Tetragonal Ni4PdAl3 from first principles

Ni4PdAl3 was modelled from Ni4AuAl3 (P4/mmm) by replacing Au by Pd.

We optimised the atoms and lattice with plane-wave r2SCAN in VASP, keeping the symmetry. For comparison we relaxed it with the machine-learned potential PET-OMat-S.

Computing times, on virtual CPUs of a shared Intel Xeon server
Method | k-points | One run
r2SCAN (VASP) | 9×9×6 | not given
r2SCAN (GPAW) | 9×9×6 | 4.6 min on 8 CPUs
MS-B86bl (VASP) | 9×9×6 | not given
PET-OMat-S | n/a | under 1 s on 1 CPU
One run is the wall time to compute the 8-atom cell from scratch, at fixed geometry with those k-points, plus any analysis of its bands, orbitals and charges, which differs between methods.

The properties listed below are for a state with no moment on Ni. The density of states is a broadened average over interpolated bands, and can be 20% or more from the value at the Fermi level itself.

Property | Method and value
Formation energy (eV/atom) | r2SCAN gives −0.580, PET-OMat-S gives −0.569
Volume per atom (Å³) | r2SCAN gives 11.96, PET-OMat-S gives 12.25
Bulk modulus (GPa) | PET-OMat-S gives 166
Density of states at E_F (states/eV per atom) | r2SCAN gives 0.45

It has no band gap in r2SCAN, and the states at the Fermi level are mainly Ni d. RPA@r2SCAN in the program VASP has no result, as it didn't converge within the allowed steps. The force field EAM has no result, as it relaxes the parent to another structure.

At 0 K, PET-OMat-S finds no imaginary vibration in a supercell of 64 atoms.

The crystal is tetragonal (P4/mmm). Its primitive cell in fractional coordinates:
a, b, c = 3.841, 3.841, 6.486 Å; α, β, γ = 90°, 90°, 90°
Al 0 0 0.5
Al 0.5 0.5 0
Al 0.5 0.5 0.5
Ni 0 0.5 0.2692
Ni 0 0.5 0.7308
Ni 0.5 0 0.2692
Ni 0.5 0 0.7308
Pd 0 0 0